Relaxed structures: Ti3Ir2NiAl3

One point defect at a time was put into Ti3Ir2NiAl3: Ti vacancy; Al-on-Ti antisite. The perfect cell has 27 atoms. Its lattice was held, and the atoms relaxed.

Ti3Ir2NiAl3 (P-62m), relaxed in r2SCAN+rVV10:
{"group": "P-62m", "cell": {"a": 7.101, "c": 3.009}, "sites": [["Al", "3g", 0, 0.2637, 0.5], ["Ir", "2d", "1/3", "2/3", 0.5], ["Ni", "1a", 0, 0, 0], ["Ti", "3f", 0, 0.6094, 0]]}

A neutral Ti vacancy in Ti3Ir2NiAl3 (P-62m), 27-atom cell, relaxed in r2SCAN:
{"group": "Amm2", "cell": {"a": 9.054, "b": 12.321, "c": 7.113}, "sites": [["Al", "2b", 0.5, 0, 0.7533], ["Al", "4c", 0.1577, 0, 0.7096], ["Al", "4e", 0.5, 0.1217, 0.1219], ["Al", "8f", 0.1545, 0.1298, 0.1467], ["Ir", "4e", 0.5, 0.1662, 0.4995], ["Ir", "8f", 0.1679, 0.1715, 0.5035], ["Ni", "2a", 0, 0, 0.9752], ["Ni", "4c", 0.3063, 0, 0.9985], ["Ti", "4c", 0.3308, 0, 0.3943], ["Ti", "4d", 0, 0.1912, 0.812], ["Ti", "8f", 0.3317, 0.197, 0.8025]]}

A neutral Ti vacancy in Ti3Ir2NiAl3 (P-62m), 27-atom cell, relaxed in PBEsol:
{"group": "Amm2", "cell": {"a": 8.972, "b": 12.294, "c": 7.098}, "sites": [["Al", "2b", 0.5, 0, 0.7497], ["Al", "4c", 0.1584, 0, 0.7092], ["Al", "4e", 0.5, 0.1236, 0.124], ["Al", "8f", 0.1554, 0.1302, 0.1466], ["Ir", "4e", 0.5, 0.1663, 0.4995], ["Ir", "8f", 0.1676, 0.1716, 0.5036], ["Ni", "2a", 0, 0, 0.9756], ["Ni", "4c", 0.3084, 0, 0.9982], ["Ti", "4c", 0.3305, 0, 0.393], ["Ti", "4d", 0, 0.191, 0.8117], ["Ti", "8f", 0.3316, 0.1961, 0.8034]]}

A neutral Ti vacancy in Ti3Ir2NiAl3 (P-62m), 27-atom cell, relaxed in r2SCAN+rVV10:
{"group": "Amm2", "cell": {"a": 9.027, "b": 12.299, "c": 7.101}, "sites": [["Al", "2b", 0.5, 0, 0.2469], ["Al", "4c", 0.1577, 0, 0.2908], ["Al", "4e", 0.5, 0.1217, 0.8781], ["Al", "8f", 0.1545, 0.1298, 0.8531], ["Ir", "4e", 0.5, 0.1662, 0.5005], ["Ir", "8f", 0.1677, 0.1714, 0.4966], ["Ni", "2a", 0, 0, 0.0245], ["Ni", "4c", 0.3059, 0, 0.0019], ["Ti", "4c", 0.3308, 0, 0.606], ["Ti", "4d", 0, 0.191, 0.1877], ["Ti", "8f", 0.3316, 0.1968, 0.1974]]}

A neutral Al-on-Ti antisite in Ti3Ir2NiAl3 (P-62m), 27-atom cell, relaxed in r2SCAN:
{"group": "Amm2", "cell": {"a": 9.054, "b": 12.321, "c": 7.113}, "sites": [["Al", "2a", 0, 0, 0.3857], ["Al", "2b", 0.5, 0, 0.7406], ["Al", "4c", 0.1662, 0, 0.7345], ["Al", "4e", 0.5, 0.1299, 0.1308], ["Al", "8f", 0.1652, 0.133, 0.1331], ["Ir", "4e", 0.5, 0.1658, 0.5], ["Ir", "8f", 0.1655, 0.1662, 0.5009], ["Ni", "2a", 0, 0, 0.9965], ["Ni", "4c", 0.3282, 0, 0.0017], ["Ti", "4c", 0.3302, 0, 0.3905], ["Ti", "4d", 0, 0.1932, 0.8055], ["Ti", "8f", 0.3333, 0.196, 0.8038]]}

A neutral Al-on-Ti antisite in Ti3Ir2NiAl3 (P-62m), 27-atom cell, relaxed in PBEsol:
{"group": "Amm2", "cell": {"a": 8.972, "b": 12.294, "c": 7.098}, "sites": [["Al", "2a", 0, 0, 0.3847], ["Al", "2b", 0.5, 0, 0.7383], ["Al", "4c", 0.1668, 0, 0.7343], ["Al", "4e", 0.5, 0.1313, 0.1319], ["Al", "8f", 0.1658, 0.1341, 0.133], ["Ir", "4e", 0.5, 0.1656, 0.4999], ["Ir", "8f", 0.1655, 0.1661, 0.5008], ["Ni", "2a", 0, 0, 0.9978], ["Ni", "4c", 0.3295, 0, 0.0021], ["Ti", "4c", 0.3304, 0, 0.3891], ["Ti", "4d", 0, 0.1928, 0.8058], ["Ti", "8f", 0.3335, 0.1952, 0.8044]]}

A neutral Al-on-Ti antisite in Ti3Ir2NiAl3 (P-62m), 27-atom cell, relaxed in r2SCAN+rVV10:
{"group": "Amm2", "cell": {"a": 9.027, "b": 12.299, "c": 7.101}, "sites": [["Al", "2a", 0, 0, 0.6146], ["Al", "2b", 0.5, 0, 0.2592], ["Al", "4c", 0.1662, 0, 0.266], ["Al", "4e", 0.5, 0.1298, 0.8695], ["Al", "8f", 0.1651, 0.1332, 0.8666], ["Ir", "4e", 0.5, 0.1658, 0.5], ["Ir", "8f", 0.1655, 0.1662, 0.4991], ["Ni", "2a", 0, 0, 0.0035], ["Ni", "4c", 0.3275, 0, 0.9983], ["Ti", "4c", 0.3303, 0, 0.6098], ["Ti", "4d", 0, 0.1929, 0.1942], ["Ti", "8f", 0.3333, 0.1959, 0.1961]]}
